Relaxed structures from a DFT study of interstitial P in Ga2O3 (R-3c)

They can include metastable forms and reference structures, such as a clean host or a free molecule. Learned potentials proposed many of the starting structures, and made any amorphous part.

A periodic cell (Ga32O48P, charge -3), relaxed in r2SCAN:
81
Lattice="-4.9855 -8.6352 0 -9.971 0 0 -4.9855 -2.8784 -8.9624" pbc="T T T"
Ga -14.956 -8.639 -8.596
Ga -9.966 -8.611 -8.647
Ga -12.459 -4.325 -8.633
Ga -7.354 -4.231 -8.428
O -11.766 -10.999 -8.189
O -6.498 -6.006 -7.985
O -11.694 -8.603 -7.863
O -14.098 -10.053 -7.75
O -8.986 -10.067 -7.808
O -16.705 -8.822 -7.825
O -9.207 -7.056 -7.844
O -14.191 -7.046 -7.77
O -11.442 -5.724 -7.827
O -14.189 -4.431 -7.828
O -9.176 -4.41 -7.78
O -11.73 -2.767 -7.803
Ga -5.082 -2.826 -7.075
Ga -7.502 -7.273 -6.992
Ga -12.449 -7.147 -6.979
Ga -10.01 -2.861 -6.968
O -6.489 -4.029 -6.683
Ga -12.495 -10.006 -6.626
Ga -15 -5.78 -6.498
Ga -17.477 -10.123 -6.375
Ga -10.014 -5.772 -6.417
O -10.79 -10.229 -5.649
O -8.289 -8.572 -5.583
O -13.217 -8.516 -5.605
O -16.032 -7.388 -5.617
O -10.919 -7.24 -5.599
O -8.313 -5.988 -5.613
O -13.066 -5.894 -5.587
O -10.713 -4.195 -5.563
O -13.452 -2.913 -5.589
O -8.521 -2.77 -5.577
O -15.756 -10.227 -5.545
Ga -7.584 -4.297 -5.085
Ga -14.935 -8.669 -4.76
Ga -10.006 -8.691 -4.784
Ga -12.436 -4.296 -4.67
P -5.584 -4.951 -4.536
Ga -12.42 -7.178 -4.2
Ga -7.496 -7.227 -4.142
Ga -9.924 -2.863 -4.146
Ga -4.985 -2.863 -4.084
O -11.48 -8.642 -3.358
O -9.28 -7.352 -3.388
O -11.628 -5.654 -3.353
O -8.946 -4.337 -3.386
O -4.224 -1.31 -3.354
O -6.464 -8.68 -3.324
O -14.113 -7.398 -3.336
O -11.571 -2.932 -3.283
O -9.186 -1.306 -3.314
O -6.726 -2.887 -3.175
O -3.686 -4.146 -3.136
O -7.046 -6.136 -2.681
Ga -9.938 -5.758 -2.521
Ga -4.923 -5.764 -2.527
Ga -7.469 -1.386 -2.466
Ga -2.482 -1.44 -2.455
Ga -9.982 -8.609 -1.956
Ga -7.455 -4.302 -2.014
Ga -14.911 -8.66 -1.95
Ga -12.396 -4.258 -1.793
O -8.245 -8.703 -1.226
O -13.182 -8.776 -1.082
O -10.741 -7.078 -1.106
O -5.483 -7.063 -1.076
O -13.371 -5.728 -1.051
O -10.676 -4.451 -1.129
O -5.698 -4.411 -1.121
O -8.229 -2.767 -1.051
O -8.573 -5.652 -0.961
O -3.191 -2.65 -1.02
O -10.915 -1.395 -1.026
O -5.922 -1.387 -1.039
Ga -7.373 -7.093 -0.758
Ga -12.447 -7.193 -0.258
Ga -9.959 -2.887 -0.283
Ga -4.932 -2.839 -0.278

A periodic cell (Ga32O48P, charge -1), relaxed in r2SCAN:
81
Lattice="-4.9855 -8.6352 0 -9.971 0 0 -4.9855 -2.8784 -8.9624" pbc="T T T"
Ga -14.942 -8.604 -8.65
Ga -10.024 -8.527 -8.717
Ga -7.516 -4.312 -8.715
Ga -12.476 -4.254 -8.481
O -9.039 -9.942 -8.113
O -14.326 -4.465 -8.001
O -11.594 -2.625 -7.972
O -16.687 -8.628 -7.856
O -9.229 -6.997 -7.854
O -6.528 -5.717 -7.876
O -6.792 -2.722 -7.888
O -13.968 -10.043 -7.831
O -11.725 -8.727 -7.849
O -14.209 -7.043 -7.812
O -11.496 -5.75 -7.798
O -9.223 -4.42 -7.844
Ga -5.051 -2.752 -7.353
Ga -12.484 -7.204 -6.954
Ga -7.497 -7.065 -7.008
Ga -9.944 -2.868 -6.996
Ga -17.236 -9.765 -6.46
Ga -12.463 -10.064 -6.396
Ga -9.958 -5.77 -6.416
Ga -14.954 -5.722 -6.403
O -12.744 -3.965 -6.251
P -13.553 -2.69 -5.79
O -15.59 -10.177 -5.609
O -13.224 -8.561 -5.562
O -8.261 -8.346 -5.609
O -15.936 -7.192 -5.595
O -10.951 -7.184 -5.572
O -8.228 -5.856 -5.597
O -8.418 -2.87 -5.592
O -10.827 -10.081 -5.512
O -13.283 -6.115 -5.469
O -5.808 -4.278 -5.54
O -10.505 -4.243 -5.462
Ga -7.494 -4.321 -4.757
Ga -14.944 -8.607 -4.746
Ga -9.972 -8.613 -4.738
Ga -12.263 -4.615 -4.631
Ga -7.479 -7.174 -4.185
Ga -9.926 -2.876 -4.164
Ga -12.486 -7.325 -4.14
Ga -5.04 -2.933 -4.121
O -6.519 -8.658 -3.403
O -11.704 -3.047 -3.377
O -11.497 -8.643 -3.26
O -14.222 -7.383 -3.309
O -9.205 -7.31 -3.342
O -11.675 -5.754 -3.284
O -6.731 -5.639 -3.317
O -3.97 -4.381 -3.333
O -8.962 -4.321 -3.312
O -6.73 -3.008 -3.307
O -9.214 -1.327 -3.318
O -4.269 -1.267 -3.296
Ga -2.517 -1.444 -2.579
Ga -9.936 -5.767 -2.497
Ga -4.982 -5.782 -2.541
Ga -7.493 -1.455 -2.431
Ga -14.983 -8.645 -1.939
Ga -9.989 -8.633 -1.903
Ga -12.482 -4.281 -1.914
Ga -7.48 -4.31 -1.932
O -5.807 -7.063 -1.175
O -13.434 -5.719 -1.174
O -11.007 -1.445 -1.17
O -13.251 -8.779 -1.099
O -8.252 -8.744 -1.11
O -10.717 -7.023 -1.108
O -8.469 -5.73 -1.091
O -10.736 -4.428 -1.125
O -5.743 -4.418 -1.112
O -8.225 -2.771 -1.1
O -3.291 -2.724 -1.135
O -5.987 -1.424 -1.075
Ga -12.493 -7.177 -0.355
Ga -7.507 -7.171 -0.298
Ga -9.974 -2.869 -0.331
Ga -5.023 -2.832 -0.273

A periodic cell (Ga32O48P, charge +1), relaxed in r2SCAN:
81
Lattice="-4.9855 -8.6352 0 -9.971 0 0 -4.9855 -2.8784 -8.9624" pbc="T T T"
Ga -7.479 -4.319 -8.738
Ga -9.949 -8.651 -8.626
Ga -14.979 -8.649 -8.627
Ga -12.464 -4.293 -8.626
O -11.722 -8.739 -7.855
O -14.172 -7.066 -7.856
O -11.5 -5.785 -7.856
O -13.986 -10.075 -7.842
O -8.969 -10.075 -7.844
O -16.702 -8.782 -7.843
O -9.213 -7.076 -7.841
O -6.514 -5.732 -7.828
O -14.194 -4.439 -7.841
O -9.182 -4.448 -7.825
O -6.739 -2.775 -7.826
O -11.72 -2.731 -7.843
Ga -7.48 -7.225 -7.06
Ga -9.996 -2.868 -7.061
Ga -4.964 -2.866 -7.061
Ga -12.466 -7.199 -6.947
Ga -17.45 -10.077 -6.419
Ga -12.462 -10.021 -6.447
Ga -14.908 -5.786 -6.448
Ga -10.021 -5.787 -6.446
O -10.715 -10.183 -5.659
O -15.922 -7.217 -5.655
O -8.264 -5.983 -5.706
O -10.755 -4.194 -5.658
O -5.643 -4.17 -5.706
O -8.526 -2.807 -5.705
O -15.724 -10.193 -5.601
O -13.221 -8.499 -5.587
O -8.242 -8.526 -5.601
O -10.964 -7.203 -5.587
O -13.21 -5.898 -5.588
O -13.425 -2.878 -5.599
Ga -7.476 -4.318 -5.53
Ga -14.954 -8.632 -4.77
Ga -9.98 -8.636 -4.769
Ga -12.46 -4.328 -4.77
Ga -7.482 -7.264 -4.244
Ga -12.466 -7.198 -4.153
Ga -10.026 -2.846 -4.242
Ga -4.924 -2.847 -4.242
O -6.482 -8.658 -3.375
O -9.2 -7.303 -3.361
O -9.234 -4.33 -3.368
P -7.479 -4.321 -3.36
O -4.036 -4.319 -3.361
O -11.731 -3.012 -3.373
O -6.598 -2.79 -3.364
O -9.201 -1.337 -3.359
O -4.217 -1.285 -3.374
O -11.468 -8.615 -3.348
O -14.192 -7.349 -3.347
O -6.609 -5.845 -3.35
O -11.736 -5.625 -3.346
Ga -2.491 -1.441 -2.57
Ga -10.028 -5.8 -2.477
Ga -4.926 -5.788 -2.475
Ga -7.481 -1.373 -2.477
Ga -14.966 -8.639 -1.952
Ga -9.964 -8.648 -1.952
Ga -12.46 -4.311 -1.952
Ga -7.478 -4.316 -1.193
O -8.23 -8.779 -1.134
O -13.227 -8.75 -1.123
O -10.739 -7.087 -1.121
O -5.732 -7.095 -1.063
O -13.425 -5.761 -1.121
O -10.749 -4.446 -1.068
O -3.242 -2.745 -1.134
O -10.962 -1.437 -1.133
O -5.95 -1.422 -1.063
O -8.523 -5.832 -1.015
O -5.644 -4.471 -1.015
O -8.268 -2.655 -1.016
Ga -7.477 -7.254 -0.269
Ga -12.464 -7.198 -0.306
Ga -10.021 -2.852 -0.269
Ga -4.938 -2.853 -0.268

A periodic cell (Ga32O48P, charge +3), relaxed in r2SCAN:
81
Lattice="-4.9855 -8.6352 0 -9.971 0 0 -4.9855 -2.8784 -8.9624" pbc="T T T"
Ga -7.475 -4.322 -8.846
Ga -14.996 -8.656 -8.642
Ga -9.935 -8.66 -8.642
Ga -12.459 -4.277 -8.639
O -13.965 -10.061 -7.871
O -11.748 -8.652 -7.911
O -14.091 -7.083 -7.907
O -9.233 -7.064 -7.871
O -11.545 -5.838 -7.898
O -14.192 -4.466 -7.871
O -8.978 -10.081 -7.843
O -16.703 -8.772 -7.841
O -6.553 -5.683 -7.769
O -9.111 -4.433 -7.761
O -6.757 -2.822 -7.781
O -11.709 -2.736 -7.839
Ga -7.499 -7.239 -7.056
Ga -4.941 -2.878 -7.06
Ga -9.996 -2.839 -7.053
Ga -12.465 -7.195 -6.783
Ga -17.451 -10.078 -6.415
Ga -12.488 -9.998 -6.445
Ga -14.88 -5.776 -6.445
Ga -10.028 -5.817 -6.443
Ga -7.487 -4.324 -6.052
O -8.291 -6.019 -5.704
O -5.615 -4.172 -5.715
O -8.538 -2.77 -5.704
O -15.726 -10.179 -5.603
O -10.758 -10.208 -5.628
O -13.23 -8.493 -5.55
O -8.253 -8.535 -5.605
O -15.924 -7.169 -5.623
O -10.71 -4.215 -5.62
O -13.415 -2.884 -5.605
O -10.962 -7.213 -5.546
O -13.204 -5.888 -5.549
Ga -9.983 -8.666 -4.765
Ga -14.976 -8.612 -4.765
Ga -12.434 -4.315 -4.763
Ga -7.513 -7.238 -4.254
Ga -4.937 -2.89 -4.258
Ga -9.989 -2.829 -4.25
Ga -12.462 -7.197 -4.045
P -7.479 -4.319 -3.805
O -6.499 -8.611 -3.381
O -9.209 -7.307 -3.355
O -4.028 -4.325 -3.358
O -11.685 -3.023 -3.379
O -9.201 -1.324 -3.353
O -4.256 -1.325 -3.382
O -11.491 -8.68 -3.323
O -14.233 -7.299 -3.324
O -11.667 -5.613 -3.321
O -6.805 -5.641 -3.244
O -8.96 -4.24 -3.242
O -6.671 -3.071 -3.248
Ga -2.496 -1.443 -2.642
Ga -9.942 -5.774 -2.461
Ga -4.987 -5.73 -2.462
Ga -7.504 -1.455 -2.46
Ga -14.958 -8.61 -1.95
Ga -9.996 -8.651 -1.95
Ga -12.441 -4.337 -1.949
O -8.245 -8.791 -1.163
O -3.229 -2.755 -1.16
O -10.961 -1.425 -1.16
O -13.224 -8.771 -1.112
O -10.727 -7.074 -1.112
O -5.766 -7.078 -1.072
O -13.443 -5.757 -1.113
O -8.476 -5.788 -1.069
O -5.713 -4.454 -1.07
O -10.721 -4.427 -1.07
O -8.241 -2.73 -1.066
O -5.946 -1.457 -1.066
Ga -7.477 -4.329 -0.533
Ga -7.512 -7.27 -0.308
Ga -12.465 -7.2 -0.307
Ga -4.912 -2.88 -0.309
Ga -10.006 -2.82 -0.31

A periodic cell (Ga32O48P, charge +5), relaxed in r2SCAN:
81
Lattice="-4.9855 -8.6352 0 -9.971 0 0 -4.9855 -2.8784 -8.9624" pbc="T T T"
Ga -9.959 -8.665 -8.687
Ga -12.493 -4.313 -8.686
Ga -7.459 -4.295 -8.688
Ga -14.955 -8.637 -8.426
O -9.124 -7.077 -7.963
O -11.538 -5.83 -7.964
O -9.249 -4.364 -7.962
O -8.969 -10.074 -7.84
O -13.909 -10.039 -7.794
O -16.692 -8.84 -7.793
O -11.644 -8.714 -7.767
O -14.264 -7.03 -7.793
O -6.569 -5.73 -7.77
O -14.207 -4.465 -7.841
O -11.694 -2.825 -7.767
O -6.732 -2.732 -7.839
Ga -7.441 -7.265 -7.076
Ga -12.541 -7.194 -7.075
Ga -4.984 -2.88 -7.05
Ga -9.927 -2.814 -7.073
Ga -9.971 -5.758 -6.932
Ga -17.462 -10.093 -6.406
Ga -12.44 -10.078 -6.406
Ga -14.963 -5.737 -6.408
O -15.706 -10.261 -5.602
O -10.729 -10.233 -5.591
O -13.176 -8.477 -5.602
O -8.224 -8.449 -5.577
O -15.986 -7.174 -5.602
O -13.173 -5.925 -5.578
O -5.716 -4.181 -5.591
O -13.464 -2.864 -5.59
O -8.512 -2.898 -5.576
O -10.641 -6.989 -5.473
O -8.568 -5.725 -5.474
O -10.699 -4.562 -5.473
Ga -9.946 -8.73 -4.798
Ga -14.956 -8.636 -4.785
Ga -12.554 -4.294 -4.797
Ga -7.409 -4.25 -4.797
P -9.969 -5.756 -4.481
Ga -12.531 -7.265 -4.165
Ga -7.385 -7.222 -4.165
Ga -4.984 -2.879 -4.176
Ga -9.994 -2.786 -4.163
O -9.24 -6.951 -3.489
O -11.371 -5.79 -3.488
O -9.296 -4.524 -3.488
O -6.476 -8.652 -3.371
O -11.428 -8.616 -3.386
O -14.224 -7.334 -3.371
O -6.767 -5.591 -3.383
O -3.954 -4.343 -3.36
O -11.716 -3.066 -3.384
O -6.763 -3.038 -3.36
O -9.21 -1.283 -3.37
O -4.234 -1.254 -3.359
Ga -4.977 -5.779 -2.554
Ga -7.5 -1.438 -2.555
Ga -2.478 -1.423 -2.555
Ga -9.971 -5.76 -2.03
Ga -10.014 -8.704 -1.886
Ga -14.956 -8.637 -1.911
Ga -12.5 -4.25 -1.887
Ga -7.402 -4.324 -1.888
O -8.247 -8.692 -1.193
O -13.372 -5.786 -1.192
O -5.678 -4.487 -1.169
O -8.297 -2.803 -1.195
O -3.248 -2.677 -1.169
O -6.031 -1.478 -1.167
O -13.207 -8.785 -1.122
O -5.733 -7.052 -1.12
O -10.971 -1.442 -1.122
O -10.692 -7.154 -0.999
O -8.404 -5.688 -0.997
O -10.817 -4.44 -0.999
Ga -4.985 -2.881 -0.535
Ga -12.483 -7.221 -0.274
Ga -7.448 -7.204 -0.274
Ga -9.982 -2.852 -0.276

A periodic cell (Ga32O48P, atomic moments summing to 0.7 μB), relaxed in r2SCAN:
81
Lattice="-4.9855 -8.6352 0 -9.971 0 0 -4.9855 -2.8784 -8.9624" pbc="T T T"
Ga -14.93 -8.593 -8.684
Ga -9.994 -8.593 -8.679
Ga -7.521 -4.301 -8.709
Ga -12.486 -4.25 -8.545
O -9.021 -10.039 -7.961
O -13.976 -10.037 -7.854
O -11.724 -8.729 -7.86
O -16.688 -8.597 -7.912
O -9.237 -7.016 -7.856
O -6.516 -5.7 -7.872
O -14.313 -4.411 -7.939
O -6.8 -2.721 -7.884
O -11.619 -2.625 -7.944
O -14.202 -7.029 -7.833
O -11.511 -5.722 -7.791
O -9.231 -4.427 -7.848
Ga -5.113 -2.8 -7.139
Ga -12.474 -7.201 -6.98
Ga -7.496 -7.049 -7.016
Ga -9.944 -2.868 -7.011
Ga -17.228 -9.737 -6.57
Ga -12.497 -10.053 -6.433
Ga -9.955 -5.772 -6.425
Ga -14.934 -5.73 -6.417
O -12.854 -3.862 -6.167
O -15.592 -10.167 -5.643
O -10.787 -10.133 -5.63
O -13.229 -8.556 -5.574
O -8.257 -8.337 -5.634
O -15.931 -7.176 -5.606
O -10.953 -7.191 -5.583
O -8.215 -5.832 -5.613
O -5.747 -4.177 -5.619
O -8.431 -2.871 -5.601
O -13.264 -6.106 -5.495
O -10.558 -4.253 -5.485
P -13.375 -2.569 -5.487
Ga -14.956 -8.611 -4.752
Ga -9.975 -8.621 -4.773
Ga -7.476 -4.303 -4.78
Ga -12.259 -4.684 -4.635
Ga -12.494 -7.345 -4.152
Ga -7.484 -7.172 -4.199
Ga -9.939 -2.88 -4.174
Ga -5.043 -2.958 -4.018
O -6.525 -8.653 -3.401
O -9.209 -7.312 -3.361
O -6.719 -5.62 -3.363
O -11.708 -3.053 -3.376
O -11.488 -8.679 -3.318
O -14.223 -7.381 -3.313
O -11.696 -5.777 -3.263
O -3.975 -4.417 -3.318
O -8.966 -4.316 -3.326
O -6.751 -3.008 -3.323
O -9.222 -1.328 -3.33
O -4.271 -1.265 -3.297
Ga -2.506 -1.445 -2.55
Ga -9.933 -5.765 -2.519
Ga -5.005 -5.799 -2.519
Ga -7.504 -1.449 -2.453
Ga -14.984 -8.65 -1.943
Ga -9.985 -8.63 -1.918
Ga -12.486 -4.31 -1.893
Ga -7.489 -4.309 -1.927
O -10.999 -1.441 -1.161
O -13.243 -8.773 -1.113
O -8.248 -8.749 -1.119
O -5.781 -7.069 -1.147
O -10.716 -7.037 -1.123
O -13.458 -5.75 -1.116
O -8.464 -5.741 -1.113
O -10.728 -4.424 -1.138
O -5.753 -4.433 -1.113
O -8.237 -2.753 -1.095
O -3.29 -2.74 -1.132
O -5.989 -1.426 -1.089
Ga -12.476 -7.198 -0.363
Ga -7.5 -7.178 -0.306
Ga -9.984 -2.852 -0.314
Ga -5.031 -2.851 -0.275

A periodic cell (Ga32O48P, charge +2, atomic moments summing to 0.8 μB), relaxed in r2SCAN:
81
Lattice="-4.9855 -8.6352 0 -9.971 0 0 -4.9855 -2.8784 -8.9624" pbc="T T T"
Ga -7.479 -4.32 -8.764
Ga -9.947 -8.658 -8.627
Ga -14.988 -8.648 -8.628
Ga -12.459 -4.288 -8.627
O -13.978 -10.064 -7.858
O -11.723 -8.735 -7.863
O -14.168 -7.068 -7.864
O -9.224 -7.075 -7.857
O -11.501 -5.786 -7.863
O -14.189 -4.451 -7.857
O -8.973 -10.08 -7.839
O -16.705 -8.779 -7.839
O -6.526 -5.721 -7.808
O -9.164 -4.441 -7.803
O -6.742 -2.792 -7.807
O -11.715 -2.732 -7.837
Ga -7.491 -7.228 -7.064
Ga -9.991 -2.854 -7.062
Ga -4.955 -2.876 -7.062
Ga -12.466 -7.198 -6.935
Ga -17.451 -10.077 -6.417
Ga -12.463 -10.004 -6.447
Ga -14.893 -5.791 -6.447
Ga -10.031 -5.796 -6.446
O -8.28 -5.997 -5.705
Ga -7.481 -4.319 -5.703
O -5.627 -4.177 -5.705
O -8.529 -2.785 -5.703
O -15.725 -10.184 -5.602
O -10.733 -10.209 -5.622
O -13.228 -8.489 -5.586
O -8.25 -8.531 -5.602
O -15.934 -7.189 -5.623
O -10.966 -7.215 -5.585
O -13.198 -5.895 -5.586
O -10.722 -4.198 -5.621
O -13.419 -2.884 -5.601
Ga -14.962 -8.62 -4.771
Ga -9.983 -8.648 -4.769
Ga -12.448 -4.327 -4.769
Ga -7.497 -7.26 -4.251
Ga -4.917 -2.864 -4.25
Ga -10.018 -2.83 -4.249
Ga -12.465 -7.198 -4.146
P -7.479 -4.318 -3.507
O -6.488 -8.636 -3.372
O -9.205 -7.301 -3.361
O -4.03 -4.324 -3.361
O -11.713 -3.015 -3.37
O -9.199 -1.328 -3.36
O -4.232 -1.301 -3.37
O -11.477 -8.639 -3.346
O -14.204 -7.33 -3.346
O -6.692 -5.763 -3.278
O -11.712 -5.622 -3.344
O -9.124 -4.275 -3.276
O -6.618 -2.914 -3.28
Ga -2.491 -1.44 -2.586
Ga -10.021 -5.807 -2.469
Ga -4.921 -5.776 -2.468
Ga -7.494 -1.376 -2.468
Ga -9.97 -8.653 -1.948
Ga -14.969 -8.63 -1.949
Ga -12.453 -4.312 -1.948
O -13.23 -8.756 -1.117
O -8.232 -8.781 -1.139
O -10.734 -7.088 -1.117
O -5.74 -7.084 -1.07
O -13.428 -5.756 -1.115
O -10.739 -4.447 -1.071
Ga -7.48 -4.321 -1.124
O -3.242 -2.746 -1.138
O -10.963 -1.436 -1.137
O -5.957 -1.434 -1.069
O -8.506 -5.824 -1.049
O -5.665 -4.46 -1.049
O -8.266 -2.681 -1.049
Ga -7.481 -7.262 -0.267
Ga -12.464 -7.199 -0.303
Ga -4.932 -2.852 -0.267
Ga -10.025 -2.848 -0.268

A periodic cell (Ga32O48P, charge +4, atomic moments summing to 0.8 μB), relaxed in r2SCAN:
81
Lattice="-4.9855 -8.6352 0 -9.971 0 0 -4.9855 -2.8784 -8.9624" pbc="T T T"
Ga -7.477 -4.321 -8.945
Ga -14.991 -8.665 -8.631
Ga -9.931 -8.65 -8.63
Ga -12.471 -4.279 -8.63
O -11.747 -8.661 -7.905
O -14.096 -7.084 -7.904
O -11.547 -5.84 -7.9
O -13.948 -10.077 -7.835
O -8.978 -10.075 -7.837
O -16.699 -8.775 -7.836
O -9.228 -7.041 -7.834
O -6.591 -5.664 -7.762
O -14.215 -4.471 -7.835
O -9.081 -4.412 -7.759
O -6.758 -2.874 -7.763
O -11.715 -2.739 -7.836
Ga -7.489 -7.247 -7.039
Ga -4.938 -2.865 -7.04
Ga -10.008 -2.846 -7.038
Ga -12.466 -7.198 -6.776
Ga -17.45 -10.077 -6.418
Ga -12.492 -10.009 -6.408
Ga -14.884 -5.768 -6.411
Ga -10.019 -5.818 -6.409
Ga -7.481 -4.32 -6.348
O -15.706 -10.19 -5.611
O -10.749 -10.212 -5.633
O -8.253 -8.512 -5.611
O -15.931 -7.175 -5.631
O -8.265 -5.906 -5.631
O -10.711 -4.207 -5.632
O -5.715 -4.208 -5.633
O -13.433 -2.895 -5.611
O -8.458 -2.847 -5.629
O -13.227 -8.496 -5.54
O -10.962 -7.211 -5.538
O -13.206 -5.891 -5.54
Ga -9.987 -8.663 -4.761
Ga -14.972 -8.61 -4.762
Ga -12.433 -4.322 -4.761
Ga -7.516 -7.24 -4.255
Ga -4.929 -2.891 -4.256
Ga -9.99 -2.824 -4.253
Ga -12.463 -7.198 -4.033
P -7.478 -4.318 -3.79
O -6.495 -8.607 -3.394
O -9.205 -7.304 -3.356
O -4.027 -4.323 -3.358
O -11.683 -3.026 -3.392
O -9.2 -1.326 -3.355
O -4.257 -1.322 -3.393
O -11.491 -8.682 -3.319
O -14.235 -7.296 -3.318
O -11.666 -5.612 -3.318
O -6.786 -5.617 -3.301
O -8.949 -4.268 -3.302
O -6.697 -3.068 -3.304
Ga -2.494 -1.442 -2.686
Ga -9.952 -5.79 -2.45
Ga -4.967 -5.725 -2.45
Ga -7.514 -1.442 -2.449
Ga -9.999 -8.655 -1.949
Ga -14.959 -8.603 -1.949
Ga -12.435 -4.337 -1.949
O -8.238 -8.772 -1.184
O -3.247 -2.756 -1.183
O -10.951 -1.438 -1.183
O -13.232 -8.773 -1.099
O -10.72 -7.08 -1.099
O -5.772 -7.073 -1.075
O -8.474 -5.781 -1.07
O -13.442 -5.747 -1.098
O -5.718 -4.453 -1.07
O -10.715 -4.425 -1.076
O -8.243 -2.733 -1.069
O -5.948 -1.465 -1.074
Ga -7.479 -4.324 -0.495
Ga -7.513 -7.256 -0.305
Ga -12.465 -7.2 -0.304
Ga -4.921 -2.884 -0.305
Ga -10 -2.825 -0.307

A periodic cell (Ga32O48P, charge +5), relaxed in r2SCAN:
81
Lattice="-4.9855 -8.6352 0 -9.971 0 0 -4.9855 -2.8784 -8.9624" pbc="T T T"
Ga -7.492 -7.183 -8.915
Ga -10.037 -8.682 -8.587
Ga -14.891 -8.643 -8.585
Ga -12.474 -4.308 -8.613
Ga -7.507 -4.232 -8.585
O -13.973 -10.081 -7.805
O -8.943 -10.044 -7.839
O -11.739 -8.755 -7.804
O -14.258 -7.014 -7.839
O -11.446 -5.773 -7.835
O -14.256 -4.461 -7.835
O -9.235 -4.495 -7.837
O -11.72 -2.683 -7.834
O -6.723 -2.718 -7.802
O -16.738 -8.404 -7.566
O -8.908 -7.197 -7.562
O -6.79 -5.947 -7.565
Ga -12.484 -7.193 -7
Ga -9.968 -2.872 -7
Ga -4.998 -2.855 -6.999
P -7.489 -7.188 -6.469
Ga -17.453 -10.087 -6.407
Ga -12.471 -10.065 -6.358
Ga -14.953 -5.728 -6.407
Ga -10.002 -5.742 -6.407
O -15.727 -10.167 -5.606
O -10.71 -10.177 -5.577
O -13.258 -8.485 -5.577
O -10.933 -7.196 -5.604
O -13.226 -5.904 -5.629
O -10.718 -4.163 -5.628
O -5.775 -4.198 -5.604
O -13.479 -2.859 -5.626
O -8.465 -2.898 -5.577
O -8.141 -8.42 -5.533
O -16.068 -7.137 -5.529
O -8.226 -6.011 -5.528
Ga -12.475 -4.308 -4.973
Ga -14.958 -8.663 -4.71
Ga -10.016 -8.613 -4.709
Ga -7.457 -4.276 -4.707
Ga -12.49 -7.2 -4.182
Ga -9.959 -2.874 -4.183
Ga -4.997 -2.843 -4.179
Ga -7.485 -7.18 -3.802
O -11.658 -5.623 -3.429
O -4.049 -4.351 -3.429
O -11.737 -2.935 -3.429
O -11.495 -8.593 -3.312
O -6.477 -8.638 -3.276
O -14.217 -7.296 -3.329
O -9.251 -7.329 -3.273
O -6.729 -5.579 -3.272
O -9.007 -4.321 -3.331
O -6.702 -3.005 -3.311
O -9.248 -1.313 -3.313
O -4.221 -1.295 -3.328
Ga -9.978 -5.74 -2.5
Ga -4.989 -5.748 -2.497
Ga -7.487 -1.426 -2.547
Ga -2.506 -1.423 -2.499
Ga -12.469 -4.302 -2.364
Ga -14.988 -8.65 -1.892
Ga -9.994 -8.586 -1.888
Ga -7.45 -4.315 -1.889
O -13.276 -8.82 -1.097
O -8.246 -8.784 -1.082
O -5.729 -7.045 -1.082
O -8.494 -5.731 -1.083
O -8.165 -2.749 -1.097
O -6.009 -1.354 -1.096
O -10.76 -6.971 -1.006
O -13.303 -5.679 -1.037
O -5.669 -4.461 -1.008
O -10.875 -4.336 -1.041
O -3.279 -2.905 -1.037
O -11.022 -1.486 -1.008
Ga -9.849 -2.834 -0.35
Ga -12.514 -7.316 -0.347
Ga -7.49 -7.186 -0.252
Ga -5.091 -2.768 -0.349

A periodic cell (Ga32O48P, charge -1), relaxed in r2SCAN:
81
Lattice="-4.9855 -8.6352 0 -9.971 0 0 -4.9855 -2.8784 -8.9624" pbc="T T T"
Ga -9.954 -8.59 -8.673
Ga -14.941 -8.655 -8.644
Ga -12.431 -4.33 -8.634
Ga -7.335 -4.257 -8.458
O -11.691 -11.096 -8.147
O -8.93 -10.007 -7.858
O -11.676 -8.686 -7.881
O -6.466 -5.909 -7.899
O -13.994 -10.064 -7.814
O -16.665 -8.793 -7.822
O -14.12 -7.117 -7.829
O -9.189 -7.055 -7.83
O -11.422 -5.743 -7.819
O -14.145 -4.457 -7.849
O -9.128 -4.421 -7.783
O -11.687 -2.748 -7.83
Ga -4.902 -2.784 -7.161
Ga -12.368 -7.22 -6.992
Ga -7.486 -7.249 -6.994
Ga -9.963 -2.864 -6.995
O -6.323 -3.8 -6.567
Ga -12.424 -10.101 -6.503
Ga -17.425 -10.088 -6.389
Ga -14.836 -6.037 -6.45
Ga -10.003 -5.772 -6.422
O -15.725 -10.219 -5.558
O -10.713 -10.155 -5.636
O -13.188 -8.551 -5.591
O -8.233 -8.549 -5.574
O -15.967 -7.384 -5.6
O -10.92 -7.227 -5.582
O -13.09 -5.954 -5.601
O -8.338 -6.004 -5.564
O -10.734 -4.198 -5.574
O -13.419 -2.893 -5.638
O -8.541 -2.818 -5.559
P -5.824 -4.513 -5.221
Ga -9.957 -8.645 -4.769
Ga -12.488 -4.321 -4.752
Ga -14.903 -8.684 -4.74
Ga -7.875 -4.374 -4.706
Ga -12.428 -7.206 -4.177
Ga -10.057 -2.818 -4.155
Ga -7.449 -7.236 -4.138
Ga -5.018 -2.815 -4.05
O -14.171 -7.324 -3.377
O -11.683 -5.634 -3.351
O -6.482 -8.668 -3.305
O -11.472 -8.629 -3.324
O -9.214 -7.32 -3.347
O -9.077 -4.274 -3.294
O -3.915 -4.328 -3.252
O -11.729 -2.98 -3.317
O -9.229 -1.299 -3.306
O -4.221 -1.298 -3.332
O -6.752 -2.915 -3.164
O -6.746 -5.775 -3.108
Ga -9.988 -5.771 -2.503
Ga -4.933 -5.774 -2.489
Ga -7.497 -1.385 -2.461
Ga -2.5 -1.427 -2.424
Ga -14.958 -8.629 -1.926
Ga -9.972 -8.627 -1.935
Ga -12.444 -4.302 -1.898
Ga -7.404 -4.275 -1.903
O -8.254 -8.732 -1.163
O -13.21 -8.747 -1.104
O -10.712 -7.063 -1.103
O -5.64 -7.027 -1.126
O -13.39 -5.751 -1.081
O -8.478 -5.698 -1.102
O -10.703 -4.457 -1.106
O -5.675 -4.4 -1.087
O -3.204 -2.722 -1.075
O -10.933 -1.421 -1.051
O -8.231 -2.756 -1.05
O -5.933 -1.397 -1.034
Ga -7.467 -7.134 -0.462
Ga -12.43 -7.189 -0.271
Ga -9.961 -2.88 -0.279
Ga -4.91 -2.83 -0.263
